Relaxed structures: HfSnS2Te2

Biaxial strain was applied to HfSnS2Te2 in the (001) plane. Positive strain is tensile. Indices refer to the conventional cell of the ordered crystal (Imma). The atoms and the rest of the lattice relaxed, so that the only stress is the imposed one.

HfSnS2Te2 (Imma), relaxed in rev-vdW-DF2 (CP2K):
{"group": "Imma", "cell": {"a": 7.871, "b": 8.026, "c": 10.683}, "sites": [["Hf", "4d", 0.25, 0.25, 0.75], ["S", "8i", 0.2371, 0.25, 0.5167], ["Sn", "4b", 0, 0, 0.5], ["Te", "8h", 0, 0.0158, 0.2226]]}

HfSnS2Te2 (Imma), -2.4% biaxial strain in the (001) plane, relaxed in r2SCAN (VASP):
{"group": "Imma", "cell": {"a": 7.66, "b": 7.885, "c": 10.889}, "sites": [["Hf", "4b", 0, 0, 0.5], ["S", "8h", 0, 0.0212, 0.2689], ["Sn", "4c", 0.25, 0.25, 0.25], ["Te", "8i", 0.2285, 0.25, 0.98]]}

HfSnS2Te2 (Imma), -2.4% biaxial strain in the (001) plane, relaxed in PBEsol (VASP):
{"group": "Imma", "cell": {"a": 7.556, "b": 7.571, "c": 10.88}, "sites": [["Hf", "4c", 0.25, 0.25, 0.25], ["S", "8i", 0.2412, 0.25, 0.4798], ["Sn", "4b", 0, 0, 0.5], ["Te", "8h", 0, 0.0285, 0.7718]]}

HfSnS2Te2 (Imma), -2.4% biaxial strain in the (001) plane, relaxed in rev-vdW-DF2 (CP2K):
{"group": "Imma", "cell": {"a": 7.679, "b": 7.836, "c": 10.918}, "sites": [["Hf", "4d", 0.25, 0.25, 0.75], ["S", "8i", 0.244, 0.25, 0.5204], ["Sn", "4b", 0, 0, 0.5], ["Te", "8h", 0, 0.023, 0.2262]]}

HfSnS2Te2 (Imma), -1.2% biaxial strain in the (001) plane, relaxed in r2SCAN (VASP):
{"group": "Imma", "cell": {"a": 7.754, "b": 7.982, "c": 10.764}, "sites": [["Hf", "4b", 0, 0, 0.5], ["S", "8h", 0, 0.0247, 0.2671], ["Sn", "4c", 0.25, 0.25, 0.25], ["Te", "8i", 0.232, 0.25, 0.9783]]}

HfSnS2Te2 (Imma), -1.2% biaxial strain in the (001) plane, relaxed in PBEsol (VASP):
{"group": "Imma", "cell": {"a": 7.649, "b": 7.664, "c": 10.764}, "sites": [["Hf", "4d", 0.25, 0.25, 0.75], ["S", "8i", 0.2372, 0.25, 0.5184], ["Sn", "4b", 0, 0, 0.5], ["Te", "8h", 0, 0.0251, 0.2264]]}

HfSnS2Te2 (Imma), -1.2% biaxial strain in the (001) plane, relaxed in rev-vdW-DF2 (CP2K):
{"group": "Imma", "cell": {"a": 7.773, "b": 7.932, "c": 10.803}, "sites": [["Hf", "4d", 0.25, 0.25, 0.75], ["S", "8i", 0.2406, 0.25, 0.5186], ["Sn", "4b", 0, 0, 0.5], ["Te", "8h", 0, 0.0195, 0.2245]]}

HfSnS2Te2 (Imma), +1.2% biaxial strain in the (001) plane, relaxed in r2SCAN (VASP):
{"group": "Imma", "cell": {"a": 7.942, "b": 8.176, "c": 10.501}, "sites": [["Hf", "4b", 0, 0, 0.5], ["S", "8h", 0, 0.0313, 0.2631], ["Sn", "4c", 0.25, 0.25, 0.25], ["Te", "8i", 0.2392, 0.25, 0.9744]]}

HfSnS2Te2 (Imma), +1.2% biaxial strain in the (001) plane, relaxed in PBEsol (VASP):
{"group": "Imma", "cell": {"a": 7.835, "b": 7.85, "c": 10.513}, "sites": [["Hf", "4d", 0.25, 0.25, 0.75], ["S", "8i", 0.2298, 0.25, 0.5143], ["Sn", "4b", 0, 0, 0.5], ["Te", "8h", 0, 0.0175, 0.2224]]}

HfSnS2Te2 (Imma), +1.2% biaxial strain in the (001) plane, relaxed in rev-vdW-DF2 (CP2K):
{"group": "Imma", "cell": {"a": 7.962, "b": 8.125, "c": 10.558}, "sites": [["Hf", "4d", 0.25, 0.25, 0.75], ["S", "8i", 0.2337, 0.25, 0.5146], ["Sn", "4b", 0, 0, 0.5], ["Te", "8h", 0, 0.0119, 0.2205]]}

HfSnS2Te2 (Imma), +2.4% biaxial strain in the (001) plane, relaxed in r2SCAN (VASP):
{"group": "Imma", "cell": {"a": 8.036, "b": 8.273, "c": 10.367}, "sites": [["Hf", "4b", 0, 0, 0.5], ["S", "8h", 0, 0.0343, 0.2611], ["Sn", "4c", 0.25, 0.25, 0.25], ["Te", "8i", 0.2429, 0.25, 0.9723]]}

HfSnS2Te2 (Imma), +2.4% biaxial strain in the (001) plane, relaxed in PBEsol (VASP):
{"group": "Imma", "cell": {"a": 7.928, "b": 7.943, "c": 10.378}, "sites": [["Hf", "4d", 0.25, 0.25, 0.75], ["S", "8i", 0.2262, 0.25, 0.512], ["Sn", "4b", 0, 0, 0.5], ["Te", "8h", 0, 0.0135, 0.22]]}

HfSnS2Te2 (Imma), +2.4% biaxial strain in the (001) plane, relaxed in rev-vdW-DF2 (CP2K):
{"group": "Imma", "cell": {"a": 8.057, "b": 8.221, "c": 10.427}, "sites": [["Hf", "4d", 0.25, 0.25, 0.75], ["S", "8i", 0.2302, 0.25, 0.5123], ["Sn", "4b", 0, 0, 0.5], ["Te", "8h", 0, 0.0079, 0.2181]]}

HfSnS2Te2 (Imma), +2.4% biaxial strain in the (001) plane, other dimensions held, relaxed in r2SCAN (VASP):
{"group": "Imma", "cell": {"a": 8.036, "b": 8.273, "c": 10.628}, "sites": [["Hf", "4b", 0, 0, 0.5], ["S", "8h", 0, 0.0337, 0.2658], ["Sn", "4c", 0.25, 0.25, 0.25], ["Te", "8i", 0.2418, 0.25, 0.9773]]}

HfSnS2Te2 (Imma), +2.4% biaxial strain in the (001) plane, other dimensions held, relaxed in PBEsol (VASP):
{"group": "Imma", "cell": {"a": 7.928, "b": 7.943, "c": 10.649}, "sites": [["Hf", "4d", 0.25, 0.25, 0.75], ["S", "8i", 0.2266, 0.25, 0.5172], ["Sn", "4b", 0, 0, 0.5], ["Te", "8h", 0, 0.0145, 0.2253]]}

HfSnS2Te2 (Imma), +2.4% biaxial strain in the (001) plane, other dimensions held, relaxed in rev-vdW-DF2 (CP2K):
{"group": "Imma", "cell": {"a": 8.057, "b": 8.221, "c": 10.69}, "sites": [["Hf", "4d", 0.25, 0.25, 0.75], ["S", "8i", 0.2313, 0.25, 0.5174], ["Sn", "4b", 0, 0, 0.5], ["Te", "8h", 0, 0.0089, 0.2227]]}
